Tetragonal MnPtGe from first principles

MnPtGe was derived from MnPtSb (F-43m) by rearranging the Mn and Sb atoms into a pattern of space group P42/mmc, then replacing Sb by Ge.

r2SCAN: meta-GGA DFT (VASP), gave the structure
PBEsol: plane-wave DFT (Quantum ESPRESSO), relaxed for itself
MACE-MPA-0: machine-learned potential, relaxed for itself
revTPSS: meta-GGA DFT (VASP), at the r2SCAN geometry

Computing times, on virtual CPUs of a shared Intel Xeon server
Method | k-points | One run
r2SCAN (VASP) | 9×9×6 | not given
r2SCAN (GPAW) | 9×9×6 | 2 min on 8 CPUs
PBEsol (Quantum ESPRESSO) | 9×9×6 | not given
revTPSS (VASP) | 9×9×6 | not given
MACE-MPA-0 | n/a | under 1 s on 1 CPU
One run is the wall time to compute the 6-atom cell from scratch, at fixed geometry with those k-points, plus any analysis of its bands, orbitals and charges, which differs between methods.

r2SCAN tends to overstate a metal's moments. The formation energy's elemental references include antiferromagnetic fcc Mn. The density of states is a broadened average over interpolated bands, and can be 20% or more from the value at the Fermi level itself. The spins were started parallel, and another order may lie lower.

data_MnPtGe
_symmetry_space_group_name_H-M 'P42/mmc'
_symmetry_Int_Tables_number 131
_cell_length_a 4.09
_cell_length_b 4.09
_cell_length_c 6.39
_cell_angle_alpha 90
_cell_angle_beta 90
_cell_angle_gamma 90
loop_
_atom_site_label
_atom_site_fract_x
_atom_site_fract_y
_atom_site_fract_z
Mn1 0 0 0.25
Ge1 0.5 0.5 0.25
Pt1 0 0.5 0

Formation energy (eV/atom): r2SCAN gives −0.452, PBEsol gives −0.184, MACE-MPA-0 gives −0.281
Spin moment per atom (μB): r2SCAN gives 1.46, PBEsol gives 1.36, revTPSS gives 1.41
Volume per atom (Å³): r2SCAN gives 17.82, PBEsol gives 17.21, MACE-MPA-0 gives 18.10
Bulk modulus (GPa): MACE-MPA-0 gives 121
Density of states at E_F (states/eV per atom): r2SCAN gives 0.35, PBEsol gives 0.48, revTPSS gives 0.44

It has no band gap in r2SCAN.

A sample of this composition has been made, with a cell that fits P-62c (Ackerbauer, 2009).

At 0 K, MACE-MPA-0 finds no imaginary vibration in a supercell of 48 atoms.